Relaxed structures: Ti3Rh2Au

In Ti3Rh2Au, one Ti atom in 12 (next to 8 Rh and 4 Ti) was replaced by Mn, Zr or Nb. All runs used one cell of 24 atoms, in which the atoms and the lattice relaxed.

Ti3Rh2Au (P4/mmm), spin-polarized, relaxed in r2SCAN:
{"group": "P4/mmm", "cell": {"a": 2.94, "c": 10.774}, "sites": [["Au", "1d", 0.5, 0.5, 0.5], ["Rh", "2h", 0.5, 0.5, 0.1488], ["Ti", "1a", 0, 0, 0], ["Ti", "2g", 0, 0, 0.3156]]}

Ti3Rh2Au (P4/mmm), spin-polarized, relaxed in PBEsol:
{"group": "P4/mmm", "cell": {"a": 2.91, "c": 10.707}, "sites": [["Au", "1d", 0.5, 0.5, 0.5], ["Rh", "2h", 0.5, 0.5, 0.1524], ["Ti", "1a", 0, 0, 0], ["Ti", "2g", 0, 0, 0.3158]]}

Ti3Rh2Au (P4/mmm), spin-polarized, relaxed in HSE06 (doubtful):
{"group": "P4/mmm", "cell": {"a": 2.943, "c": 10.776}, "sites": [["Au", "1d", 0.5, 0.5, 0.5], ["Rh", "2h", 0.5, 0.5, 0.1435], ["Ti", "1a", 0, 0, 0], ["Ti", "2g", 0, 0, 0.3147]]}

Ti3Rh2Au (P4/mmm), spin-polarized, relaxed in HSE03 (doubtful):
{"group": "P4/mmm", "cell": {"a": 2.942, "c": 10.791}, "sites": [["Au", "1d", 0.5, 0.5, 0.5], ["Rh", "2h", 0.5, 0.5, 0.1442], ["Ti", "1a", 0, 0, 0], ["Ti", "2g", 0, 0, 0.3146]]}

Mn substituting for Ti (next to 8 Rh and 4 Ti) in Ti3Rh2Au (P4/mmm), 1 in 12, spin-polarized, relaxed in r2SCAN:
{"group": "I4/mmm", "cell": {"a": 5.883, "c": 21.411}, "sites": [["Au", "8f", 0.25, 0.25, 0.25], ["Mn", "2a", 0, 0, 0], ["Rh", "16m", 0.2488, 0.2488, 0.4245], ["Ti", "2b", 0, 0, 0.5], ["Ti", "4c", 0, 0.5, 0], ["Ti", "4e", 0, 0, 0.1572], ["Ti", "4e", 0, 0, 0.343], ["Ti", "8g", 0, 0.5, 0.1573]]}

Mn substituting for Ti (next to 8 Rh and 4 Ti) in Ti3Rh2Au (P4/mmm), 1 in 12, spin-polarized, relaxed in PBEsol:
{"group": "I4/mmm", "cell": {"a": 5.803, "c": 21.382}, "sites": [["Au", "8f", 0.25, 0.25, 0.25], ["Mn", "2a", 0, 0, 0], ["Rh", "16m", 0.2499, 0.2499, 0.4231], ["Ti", "2b", 0, 0, 0.5], ["Ti", "4c", 0, 0.5, 0], ["Ti", "4e", 0, 0, 0.1576], ["Ti", "4e", 0, 0, 0.3432], ["Ti", "8g", 0, 0.5, 0.157]]}

Mn substituting for Ti (next to 8 Rh and 4 Ti) in Ti3Rh2Au (P4/mmm), 1 in 12, spin-polarized, relaxed in HSE06:
{"group": "I4/mmm", "cell": {"a": 5.873, "c": 21.509}, "sites": [["Au", "8f", 0.25, 0.25, 0.25], ["Mn", "2a", 0, 0, 0], ["Rh", "16m", 0.2475, 0.2475, 0.426], ["Ti", "2b", 0, 0, 0.5], ["Ti", "4c", 0, 0.5, 0], ["Ti", "4e", 0, 0, 0.1566], ["Ti", "4e", 0, 0, 0.344], ["Ti", "8g", 0, 0.5, 0.1566]]}

Mn substituting for Ti (next to 8 Rh and 4 Ti) in Ti3Rh2Au (P4/mmm), 1 in 12, spin-polarized, relaxed in HSE03:
{"group": "I4/mmm", "cell": {"a": 5.877, "c": 21.507}, "sites": [["Au", "8f", 0.25, 0.25, 0.25], ["Mn", "2a", 0, 0, 0], ["Rh", "16m", 0.2475, 0.2475, 0.4258], ["Ti", "2b", 0, 0, 0.5], ["Ti", "4c", 0, 0.5, 0], ["Ti", "4e", 0, 0, 0.1566], ["Ti", "4e", 0, 0, 0.3439], ["Ti", "8g", 0, 0.5, 0.1567]]}

Zr substituting for Ti (next to 8 Rh and 4 Ti) in Ti3Rh2Au (P4/mmm), 1 in 12, spin-polarized, relaxed in r2SCAN:
{"group": "I4/mmm", "cell": {"a": 5.915, "c": 21.599}, "sites": [["Au", "8f", 0.25, 0.25, 0.25], ["Rh", "16m", 0.2459, 0.2459, 0.4206], ["Ti", "2b", 0, 0, 0.5], ["Ti", "4c", 0, 0.5, 0], ["Ti", "4e", 0, 0, 0.1586], ["Ti", "4e", 0, 0, 0.3408], ["Ti", "8g", 0, 0.5, 0.1589], ["Zr", "2a", 0, 0, 0]]}

Zr substituting for Ti (next to 8 Rh and 4 Ti) in Ti3Rh2Au (P4/mmm), 1 in 12, spin-polarized, relaxed in PBEsol:
{"group": "I4/mmm", "cell": {"a": 5.869, "c": 21.368}, "sites": [["Au", "8f", 0.25, 0.25, 0.25], ["Rh", "16m", 0.2458, 0.2458, 0.418], ["Ti", "2b", 0, 0, 0.5], ["Ti", "4c", 0, 0.5, 0], ["Ti", "4e", 0, 0, 0.1588], ["Ti", "4e", 0, 0, 0.3401], ["Ti", "8g", 0, 0.5, 0.1593], ["Zr", "2a", 0, 0, 0]]}

Nb substituting for Ti (next to 8 Rh and 4 Ti) in Ti3Rh2Au (P4/mmm), 1 in 12, spin-polarized, relaxed in r2SCAN:
{"group": "I4/mmm", "cell": {"a": 5.851, "c": 21.86}, "sites": [["Au", "8f", 0.25, 0.25, 0.25], ["Nb", "2a", 0, 0, 0], ["Rh", "16m", 0.248, 0.248, 0.4217], ["Ti", "2b", 0, 0, 0.5], ["Ti", "4c", 0, 0.5, 0], ["Ti", "4e", 0, 0, 0.1583], ["Ti", "4e", 0, 0, 0.3407], ["Ti", "8g", 0, 0.5, 0.1585]]}

Nb substituting for Ti (next to 8 Rh and 4 Ti) in Ti3Rh2Au (P4/mmm), 1 in 12, spin-polarized, relaxed in PBEsol:
{"group": "I4/mmm", "cell": {"a": 5.734, "c": 22.122}, "sites": [["Au", "8f", 0.25, 0.25, 0.25], ["Nb", "2a", 0, 0, 0], ["Rh", "16m", 0.248, 0.248, 0.4188], ["Ti", "2b", 0, 0, 0.5], ["Ti", "4c", 0, 0.5, 0], ["Ti", "4e", 0, 0, 0.1576], ["Ti", "4e", 0, 0, 0.3408], ["Ti", "8g", 0, 0.5, 0.1582]]}
